Relaxed structures: NbVN2

In NbVN2, every V atom was replaced by Al or Cr. Each began in the structure of NbVN2, and the atoms and the lattice relaxed within its symmetry.

NbCrN2 (P3m1), spin-polarized, relaxed in PBE (VASP):
{"group": "P3m1", "cell": {"a": 3.159, "c": 5.473}, "sites": [["Cr", "1a", 0, 0, 0.4887], ["N", "1a", 0, 0, 0.8414], ["N", "1c", "2/3", "1/3", 0.4057], ["Nb", "1c", "2/3", "1/3", 0.0343]]}

NbAlN2 (P3m1), held on the lattice of NbVN2, relaxed in PBE (VASP):
{"group": "P3m1", "cell": {"a": 3.107, "c": 5.722}, "sites": [["Al", "1a", 0, 0, 0.5042], ["N", "1a", 0, 0, 0.841], ["N", "1c", "2/3", "1/3", 0.3986], ["Nb", "1c", "2/3", "1/3", 0.0262]]}
